Tetragonal KHBr2 from first principles

This crystal was built from KHF2 (I4/mcm) by replacing F by Br.

Method
The geometry is from PBEsol (Quantum ESPRESSO, 45 Ry cutoff) under symmetry constraints. Single-point runs followed with the hybrid HSE06 (VASP). Values from the machine-learned potential PET-MAD-S 1.6 and LAK (VASP) follow a separate relaxation.

Computing times, on virtual CPUs of a shared Intel Xeon server
Method | k-points | One run
PBEsol (Quantum ESPRESSO) | 5×5×5 | 5.5 min on 1 CPU
LAK (VASP) | 5×5×5 | not given
HSE06 (VASP) | 3×3×3 | not given
PET-MAD-S 1.6 | n/a | under 1 s on 1 CPU
One run is the wall time to compute the 8-atom cell from scratch, at fixed geometry with those k-points, plus any analysis of its bands, orbitals and charges, which differs between methods.

The formation energy's elemental references include the Br2 molecule.

Structure
data_KHBr2
_symmetry_space_group_name_H-M 'I4/mcm'
_symmetry_Int_Tables_number 140
_cell_length_a 7.256
_cell_length_b 7.256
_cell_length_c 8.168
_cell_angle_alpha 90
_cell_angle_beta 90
_cell_angle_gamma 90
loop_
_atom_site_label
_atom_site_fract_x
_atom_site_fract_y
_atom_site_fract_z
H1 0 0.5 0
Br1 0.3338 0.1662 0
K1 0 0 0.25

Properties
Property | PBEsol | HSE06 | PET-MAD-S 1.6 | LAK
Band gap (eV) | 4.42 | 5.71 | n/a | 5.27
Formation energy (eV/atom) | −1.164 | n/a | −1.236 | −1.271
Volume per atom (Å³) | 26.88 | n/a | 27.71 | 26.92
Bulk modulus (GPa) | 14 | n/a | 14 | n/a
Harmonic-mean electron mass (m_e) | 0.336 | n/a | n/a | 0.351
Harmonic-mean hole mass (m_e) | 0.96 | n/a | n/a | 1.07
Shear modulus (GPa) | 7 | n/a | 8 | n/a
Debye temperature from elasticity (K) | 171 | n/a | 179 | n/a

In PBEsol the gap is nearly direct; the valence edge is mainly Br p; the conduction edge is mainly K s and Br s.

Stability
At 0 K, PBEsol finds no imaginary vibration at the zone centre.